Relaxed structures: Cs3SbTe3

In Cs3SbTe3, every Cs atom was replaced by Na, K or Rb. Each began in the structure of Cs3SbTe3, and the atoms and the lattice relaxed within its symmetry.

Cs3SbTe3 (R3m), relaxed in LDA (GPAW):
{"group": "R3m", "cell": {"a": 11.615, "c": 7.601}, "sites": [["Cs", "9b", 0.1964, 0.3928, 0.6667], ["Sb", "3a", 0, 0, 0.3524], ["Te", "9b", 0.2087, 0.4175, 0.171]]}

Cs3SbTe3 (R3m), relaxed in B3PW91 (VASP):
{"group": "R3m", "cell": {"a": 12.533, "c": 7.812}, "sites": [["Cs", "9b", 0.1912, 0.3824, 0.667], ["Sb", "3a", 0, 0, 0.3565], ["Te", "9b", 0.2163, 0.4327, 0.1693]]}

Na3SbTe3 (R3m), relaxed in PBEsol (our DFT code):
{"group": "R3m", "cell": {"a": 11.24, "c": 6.197}, "sites": [["Na", "9b", 0.1703, 0.3407, 0.6801], ["Sb", "3a", 0, 0, 0.2995], ["Te", "9b", 0.2057, 0.4113, 0.1752]]}

Na3SbTe3 (R3m), relaxed in LDA (GPAW):
{"group": "R3m", "cell": {"a": 10.939, "c": 6.131}, "sites": [["Na", "9b", 0.1723, 0.3447, 0.6806], ["Sb", "3a", 0, 0, 0.2943], ["Te", "9b", 0.2041, 0.4082, 0.1764]]}

K3SbTe3 (R3m), relaxed in LDA (GPAW):
{"group": "R3m", "cell": {"a": 11.038, "c": 6.989}, "sites": [["K", "9b", 0.1898, 0.3796, 0.671], ["Sb", "3a", 0, 0, 0.3303], ["Te", "9b", 0.2039, 0.4078, 0.1741]]}

K3SbTe3 (R3m), relaxed in B3PW91 (VASP):
{"group": "R3m", "cell": {"a": 11.937, "c": 7.141}, "sites": [["K", "9b", 0.1845, 0.3691, 0.6703], ["Sb", "3a", 0, 0, 0.339], ["Te", "9b", 0.2115, 0.4229, 0.1719]]}

K3SbTe3 (R3m), relaxed in HSE06 (VASP):
{"group": "R3m", "cell": {"a": 11.748, "c": 7.142}, "sites": [["K", "9b", 0.1864, 0.3728, 0.6705], ["Sb", "3a", 0, 0, 0.338], ["Te", "9b", 0.2102, 0.4204, 0.172]]}

Rb3SbTe3 (R3m), relaxed in LDA (GPAW):
{"group": "R3m", "cell": {"a": 11.33, "c": 7.269}, "sites": [["Rb", "9b", 0.1927, 0.3854, 0.669], ["Sb", "3a", 0, 0, 0.3411], ["Te", "9b", 0.2064, 0.4128, 0.1724]]}

Rb3SbTe3 (R3m), relaxed in r2SCAN (VASP):
{"group": "R3m", "cell": {"a": 11.933, "c": 7.472}, "sites": [["Rb", "9b", 0.1907, 0.3814, 0.6691], ["Sb", "3a", 0, 0, 0.3455], ["Te", "9b", 0.2109, 0.4218, 0.1709]]}

Rb3SbTe3 (R3m), relaxed in B3PW91 (VASP):
{"group": "R3m", "cell": {"a": 12.218, "c": 7.446}, "sites": [["Rb", "9b", 0.1878, 0.3755, 0.6685], ["Sb", "3a", 0, 0, 0.3477], ["Te", "9b", 0.2138, 0.4276, 0.1707]]}

Rb3SbTe3 (R3m), relaxed in HSE06 (VASP):
{"group": "R3m", "cell": {"a": 12.039, "c": 7.442}, "sites": [["Rb", "9b", 0.1894, 0.3788, 0.6689], ["Sb", "3a", 0, 0, 0.3469], ["Te", "9b", 0.2127, 0.4253, 0.1707]]}

Rb3SbTe3 (R3m), held on the lattice of Cs3SbTe3, relaxed in PBEsol (our DFT code):
{"group": "R3m", "cell": {"a": 11.914, "c": 7.711}, "sites": [["Rb", "9b", 0.1879, 0.3759, 0.6694], ["Sb", "3a", 0, 0, 0.3493], ["Te", "9b", 0.2105, 0.421, 0.1693]]}

Rb3SbTe3 (R3m), held on the lattice of Cs3SbTe3, relaxed in LDA (GPAW):
{"group": "R3m", "cell": {"a": 11.611, "c": 7.602}, "sites": [["Rb", "9b", 0.1895, 0.3791, 0.6702], ["Sb", "3a", 0, 0, 0.3461], ["Te", "9b", 0.2087, 0.4174, 0.1696]]}

Rb3SbTe3 (R3m), held on the lattice of Cs3SbTe3, relaxed in r2SCAN (VASP):
{"group": "R3m", "cell": {"a": 12.249, "c": 7.852}, "sites": [["Rb", "9b", 0.1869, 0.3738, 0.6693], ["Sb", "3a", 0, 0, 0.3516], ["Te", "9b", 0.2133, 0.4266, 0.1687]]}

Rb3SbTe3 (R3m), held on the lattice of Cs3SbTe3, relaxed in B3PW91 (VASP):
{"group": "R3m", "cell": {"a": 12.523, "c": 7.809}, "sites": [["Rb", "9b", 0.1837, 0.3673, 0.6667], ["Sb", "3a", 0, 0, 0.3552], ["Te", "9b", 0.2161, 0.4321, 0.1701]]}

Rb3SbTe3 (R3m), held on the lattice of Cs3SbTe3, relaxed in HSE06 (VASP):
{"group": "R3m", "cell": {"a": 12.406, "c": 7.784}, "sites": [["Rb", "9b", 0.185, 0.37, 0.668], ["Sb", "3a", 0, 0, 0.3535], ["Te", "9b", 0.2155, 0.431, 0.1693]]}
